Relaxed structures: Ge3Si3N8

In Ge3Si3N8, one Si atom in 6 (site 2 of 2) was replaced by Al, In or Bi. All runs used one cell of 28 atoms, in which the atoms and the lattice relaxed.

Al substituting for Si (site 2 of 2) in Ge3Si3N8 (C2), 1 in 6, spin-polarized, relaxed in r2SCAN (VASP):
28
Lattice="4.6865 0.0046 -4.7058 0.004 -6.6456 0.0105 -4.7268 0.0103 -4.7439" pbc="T T T"
N -0.939 -0.163 -8.32
N -1.208 -3.165 -7.929
Si 0.527 -3.301 -7.631
Si -2.393 -4.157 -7.065
Al -0.583 -6.615 -6.512
N 1.247 -6.514 -6.201
N 3.24 -1.896 -5.97
N -1.513 -5.106 -5.922
N 0.853 -3.512 -5.936
N 3.536 -4.677 -5.641
N -1.227 -1.456 -5.638
Ge 1.758 -5.01 -5.314
Ge -2.994 -1.683 -5.323
Ge -0.039 -2.456 -4.712
Ge -1.784 -4.983 -4.113
Ge 2.933 -1.666 -4.142
N -3.574 -4.698 -3.773
N 1.145 -1.396 -3.782
N 1.449 -5.194 -3.466
N -0.88 -3.52 -3.474
N -3.29 -1.874 -3.477
N -1.154 -6.514 -3.219
Si 0.585 -6.635 -2.936
Si -2.341 -0.862 -2.364
Si -0.575 -3.308 -1.795
N 1.134 -3.176 -1.518
N 0.889 -0.179 -1.244
Ge 0.006 -5.762 -0.014

Al substituting for Si (site 2 of 2) in Ge3Si3N8 (C2), 1 in 6, spin-polarized, relaxed in PBEsol (VASP):
28
Lattice="4.6953 0.0013 -4.7082 0.0042 -6.6486 0.006 -4.7355 0.0073 -4.7461" pbc="T T T"
N -0.948 -0.165 -8.325
N -1.211 -3.175 -7.944
Si 0.526 -3.307 -7.636
Si -2.396 -4.165 -7.071
Al -0.587 -6.619 -6.52
N 1.249 -6.523 -6.2
N 3.25 -1.896 -5.971
N -1.509 -5.106 -5.924
N 0.864 -3.514 -5.939
N 3.543 -4.69 -5.65
N -1.23 -1.467 -5.649
Ge 1.764 -5.013 -5.317
Ge -2.996 -1.685 -5.324
Ge -0.041 -2.463 -4.719
Ge -1.787 -4.988 -4.119
Ge 2.941 -1.668 -4.146
N -3.581 -4.712 -3.773
N 1.148 -1.404 -3.785
N 1.445 -5.192 -3.474
N -0.888 -3.521 -3.48
N -3.3 -1.873 -3.482
N -1.158 -6.519 -3.23
Si 0.584 -6.638 -2.942
Si -2.344 -0.867 -2.368
Si -0.576 -3.31 -1.797
N 1.138 -3.178 -1.515
N 0.897 -0.179 -1.243
Ge 0.007 -5.77 -0.019

In substituting for Si (site 2 of 2) in Ge3Si3N8 (C2), 1 in 6, spin-polarized, relaxed in r2SCAN (VASP):
28
Lattice="4.8107 0.0071 -4.7736 0.0195 -6.6794 0.0287 -4.7868 0.0344 -4.7478" pbc="T T T"
N -1.191 -3.074 -7.889
Si 0.588 -3.295 -7.653
In -0.491 -6.559 -6.554
N 1.55 -6.523 -6.207
N 3.355 -1.926 -6.065
N 0.931 -3.557 -5.963
N -1.603 -4.953 -5.855
N 3.696 -4.644 -5.661
N -1.27 -1.609 -5.611
Ge 1.936 -5.01 -5.31
Ge -3.102 -1.684 -5.304
Ge 0.015 -2.583 -4.699
Ge 2.986 -1.66 -4.266
Ge -1.842 -4.976 -4.07
N 1.18 -1.411 -3.865
N 3.843 -0.167 -3.819
N -3.655 -4.714 -3.734
N 1.527 -5.194 -3.478
N -3.338 -1.87 -3.454
N -0.87 -3.563 -3.447
N -1.115 -6.58 -3.307
Si 0.66 -6.664 -2.987
Si -2.302 -0.879 -2.387
Si 2.355 -4.136 -2.31
Si -0.569 -3.314 -1.792
N 1.132 -3.156 -1.546
N 0.942 -0.184 -1.302
Ge 0.042 -5.8 -0.066

In substituting for Si (site 2 of 2) in Ge3Si3N8 (C2), 1 in 6, spin-polarized, relaxed in PBEsol (VASP):
28
Lattice="4.7944 -0.0046 -4.7933 0.0134 -6.6786 0.0062 -4.7698 0.014 -4.7665" pbc="T T T"
N -1.186 -3.154 -8.014
Si 0.567 -3.323 -7.702
In -0.529 -6.621 -6.588
N 1.513 -6.545 -6.238
N 3.341 -1.94 -6.092
N 0.916 -3.57 -5.997
N -1.582 -4.97 -5.896
N 3.675 -4.678 -5.722
N -1.27 -1.629 -5.639
Ge 1.915 -5.022 -5.348
Ge -3.045 -1.707 -5.324
Ge -0.016 -2.56 -4.746
Ge 2.977 -1.694 -4.288
Ge -1.823 -4.99 -4.097
N 1.179 -1.42 -3.879
N -3.635 -4.739 -3.759
N 3.817 -0.174 -3.831
N 1.525 -5.206 -3.508
N -0.861 -3.569 -3.479
N -3.344 -1.873 -3.47
N -1.117 -6.556 -3.292
Si 0.647 -6.673 -3.007
Si 2.361 -4.122 -2.35
Si -2.301 -0.879 -2.398
Si -0.565 -3.32 -1.814
N 1.134 -3.157 -1.558
N 0.954 -0.184 -1.294
Ge 0.045 -5.795 -0.086

Bi substituting for Si (site 2 of 2) in Ge3Si3N8 (C2), 1 in 6, spin-polarized, relaxed in r2SCAN (VASP):
28
Lattice="4.8326 -0.0328 -4.809 0.0335 -6.7039 -0.0135 -4.7968 0.0142 -4.7707" pbc="T T T"
N -1.184 -3.195 -8.044
Si 0.573 -3.363 -7.725
Bi -0.494 -6.628 -6.6
N 1.68 -6.585 -6.273
N 3.378 -1.997 -6.122
N 0.921 -3.632 -6.019
N -1.686 -4.929 -5.873
N 3.742 -4.717 -5.755
N -1.29 -1.692 -5.643
Ge 1.991 -5.04 -5.358
Ge -3.075 -1.725 -5.33
Ge -0.001 -2.608 -4.759
Ge 2.991 -1.749 -4.322
Ge -1.842 -5 -4.061
N 1.189 -1.433 -3.915
N 3.863 -0.228 -3.895
N -3.668 -4.76 -3.757
N 1.566 -5.241 -3.528
N -0.856 -3.586 -3.481
N -3.352 -1.887 -3.463
N -1.081 -6.584 -3.329
Si 0.682 -6.712 -3.047
Si 2.357 -4.114 -2.383
Si -2.263 -0.904 -2.421
Si -0.555 -3.332 -1.826
N 1.137 -3.154 -1.589
N 0.961 -0.205 -1.314
Ge 0.081 -5.815 -0.137

Bi substituting for Si (site 2 of 2) in Ge3Si3N8 (C2), 1 in 6, spin-polarized, relaxed in PBEsol (VASP):
28
Lattice="4.8361 -0.0303 -4.8162 0.0309 -6.7017 -0.0127 -4.7962 0.0129 -4.7736" pbc="T T T"
N -1.181 -3.194 -8.062
Si 0.574 -3.361 -7.733
Bi -0.494 -6.631 -6.613
N 1.67 -6.588 -6.261
N 3.384 -1.989 -6.126
N 0.934 -3.625 -6.024
N -1.657 -4.923 -5.878
N 3.742 -4.719 -5.767
N -1.288 -1.703 -5.661
Ge 1.992 -5.037 -5.357
Ge -3.072 -1.725 -5.33
Ge 0 -2.61 -4.765
Ge 2.988 -1.745 -4.33
Ge -1.84 -5 -4.066
N 1.189 -1.441 -3.912
N 3.84 -0.208 -3.908
N -3.667 -4.769 -3.754
N 1.558 -5.231 -3.531
N -0.863 -3.58 -3.488
N -3.362 -1.879 -3.465
N -1.085 -6.584 -3.338
Si 0.681 -6.709 -3.049
Si 2.363 -4.11 -2.385
Si -2.267 -0.901 -2.422
Si -0.555 -3.331 -1.827
N 1.14 -3.156 -1.581
N 0.973 -0.2 -1.313
Ge 0.08 -5.814 -0.138
